Li2ScGaS4 (I-4)

This crystal was modelled from AgGaS2 (Cc) by replacing 50% of the Ga by Al in an ordered pattern, then replacing Ag by Li, then replacing Al by Sc.

Our DFT code relaxed the cell in r2SCAN, with our DFT code's soft PAW datasets, plane waves to 500 eV, Gaussian smearing of 0.02 eV. A copy was also relaxed with the hybrid HSE06 (VASP) and PBEsol (our DFT code).

Computing times, on virtual CPUs of a shared AMD EPYC server
Method | k-points | One run
r2SCAN (our DFT code) | 5×5×5 | 37 s on 1 CPU
PBEsol (our DFT code) | 5×5×5 | 17 s on 1 CPU
MS-B86bl (VASP) | 5×5×5 | not given
Hartree-Fock (our DFT code) | 3×3×3 | 54 s on 1 CPU
HSE06 (VASP) | 3×3×3 | not given
One run is the wall time to compute the 8-atom cell from scratch, at fixed geometry with those k-points, plus any analysis of its bands, orbitals and charges, which differs between methods. Semilocal runs correct the energies, forces and stresses of Hartree-Fock (our DFT code) and HSE06 (VASP) for a coarse k-mesh, and a single run's time leaves them out.

The formation energy's elemental references include the S8 molecule. The HSE06 k-mesh is coarse, which can put its gap about 0.05 eV off.

{"space_group": "I-4 (No. 82)", "abc_angstrom": [5.629, 5.629, 10.868], "angles": [90, 90, 90], "sites": [["S", "8g", 0.2637, 0.2347, 0.1296], ["Sc", "2b", 0, 0, 0.5], ["Ga", "2d", 0.5, 0, 0.25], ["Li", "2c", 0, 0.5, 0.25], ["Li", "2a", 0, 0, 0]]}

Li has 4 S at 2.44 to 2.48 Å; Sc has 4 S at 2.45 Å; Ga has 4 S at 2.29 Å.

Band gap (eV): r2SCAN gives 3.09, HSE06 gives 3.91, PBEsol gives 2.64
Formation energy (eV/atom): r2SCAN gives −1.516, HSE06 gives −1.439, PBEsol gives −1.312
Volume per atom (Å³): r2SCAN gives 21.52, HSE06 gives 21.54, PBEsol gives 21.10
Mean static permittivity: r2SCAN gives 7.5, PBEsol gives 8.0
Bulk modulus (GPa): PBEsol gives 42
Harmonic-mean electron mass (m_e): r2SCAN gives 0.818, HSE06 gives 0.750, PBEsol gives 0.787

In r2SCAN the gap is indirect; the valence edge is mainly S p; the conduction edge is mainly Sc d and Ga s. Hartree-Fock typically makes a semiconductor's gap 5.9 eV too wide. Hartree-Fock in our DFT code disagrees on the band gap, giving 10.66 eV.

At 0 K, r2SCAN finds no imaginary vibration at the zone centre.